Crystal record: Nb3AlC2N2 (P3m1)

The starting structure is that of NbN (P6_3mc), with 1/4 of the Nb replaced by Al and 1/2 of the N replaced by C in one ordered arrangement.

How was it computed?
PBEsol: plane-wave DFT, gave the structure
HSE06: hybrid DFT, at the PBEsol geometry
HISS+SOC: hybrid DFT, at the PBEsol geometry

Computing times, on virtual CPUs of a shared AMD EPYC server
Method | k-points | One run
PBEsol | 13×13×3 | 25 s on 1 CPU
r2SCAN | 13×13×3 | 45 s on 1 CPU
HSE06 | 11×11×3 | 77 s on 4 CPUs
HISS+SOC | 11×11×3 | 6.9 min on 12 CPUs
One run is the wall time to compute the 8-atom cell from scratch, at fixed geometry with those k-points, plus any analysis of its bands, orbitals and charges, which differs between methods.

PBEsol: This metal's shear constants change too much with the k-mesh or smearing to give. The formation energy's elemental references include diamond-cubic C. HSE06 tends to make a metal's bands too wide and its moments too large, so a GGA is often nearer to measurement. HISS+SOC tends to make a metal's bands too wide and its moments too large, so a GGA is often nearer to measurement. HISS is a doubly range-separated hybrid on PBE, with exact exchange only at middle range. The density of states is a broadened average over interpolated bands, and can be 20% or more from the value at the Fermi level itself.

Where are the atoms?
Trigonal, P3m1 (No. 156), with a = 3.244 Å, c = 11.230 Å
C 1a (0, 0, 0.1793), 1b (1/3, 2/3, 0.4456)
N 1a (0, 0, 0.7027), 1b (1/3, 2/3, 0.9179)
Al 1b (1/3, 2/3, 0.7490)
Nb 1a (0, 0, 0.0023), 1b (1/3, 2/3, 0.2592), 1a (0, 0, 0.5140)

What does the calculation predict?
Property | Method and value
Formation energy (eV/atom) | PBEsol gives −0.464
Volume per atom (Å³) | PBEsol gives 12.79
Bulk modulus (GPa) | PBEsol gives 208
Density of states at E_F (states/eV per atom) | PBEsol gives 0.52, HSE06 gives 0.36, HISS+SOC gives 0.34

It has no band gap in PBEsol, and the states at the Fermi level are mainly Nb d. It has none in HSE06 or HISS+SOC either. The machine-learned potential MACE-MPA-0 has no result, as it relaxes the parent to another structure.

What is known of its stability?
At 0 K, PBEsol finds an imaginary vibration in a supercell of 400 atoms, which may only come from too few k-points.